Trigonal MoRuCu from first principles

This crystal was derived from MoRuRh (P3m1; itself made from Ru by substitution) by replacing Rh by Cu.

Method
The geometry is from PBEsol (420 eV cutoff) under symmetry constraints. Values from the machine-learned potential PET-OMat-S follow a separate relaxation.

Computing times, on virtual CPUs of a shared Intel Xeon (Granite Rapids) server
Method | k-points | One run
PBEsol | 15×15×6 | 33 s on 1 CPU
PET-OMat-S | n/a | under 1 s on 1 CPU
One run is the wall time to compute the 3-atom cell from scratch, at fixed geometry with those k-points, plus any analysis of its bands, orbitals and charges, which differs between methods.

The plasma energy is the unscreened one, from the bands' slopes on the Fermi surface, which was sampled on a fine grid of its own, and not on the k-mesh. It is not the plasmon's energy, which is shifted by transitions between bands. Among metals that have been measured, Drude fits to optical data mostly come within 10% of such values for simple and noble metals. They are up to about 40% lower for transition metals and their compounds, and lower still for strongly correlated ones. The mean over directions is a root mean square, and can be far from the value in any one direction: here the values in the basal plane and along c differ by a factor of up to 2.2. The resistivity is only the part that phonons cause in a perfect, ordered crystal, by the Boltzmann equation with harmonic phonons and no thermal expansion. In tests, half of 39 compounds measured 1.2 to 2 times PBEsol's, in part from their defects. A third measured more, carbides often several times as much, and a few somewhat less. The mean over directions is the inverse of the mean conductivity, and is near a polycrystal's value.

Properties
Formation energy (eV/atom): PBEsol gives 0.200, PET-OMat-S gives 0.177
Volume per atom (Å³): PBEsol gives 13.67, PET-OMat-S gives 14.16
Resistivity from phonons at 300 K (mean over directions), in μΩ cm: PBEsol gives 16.5
Drude plasma energy (mean over directions), in eV: PBEsol gives 5.90

It has no band gap in PBEsol, and the states at the Fermi level are mainly Ru d and Mo d.

Stability
At 0 K, PBEsol finds no imaginary vibration in a supercell of 96 atoms. In PBEsol it is unstable against its elements.

Structure
Trigonal, P3m1 (No. 156), with a = 2.700 Å, c = 6.497 Å
Mo 1b (1/3, 2/3, 0.326)
Ru 1a (0, 0, 0.004)
Cu 1c (2/3, 1/3, 0.670)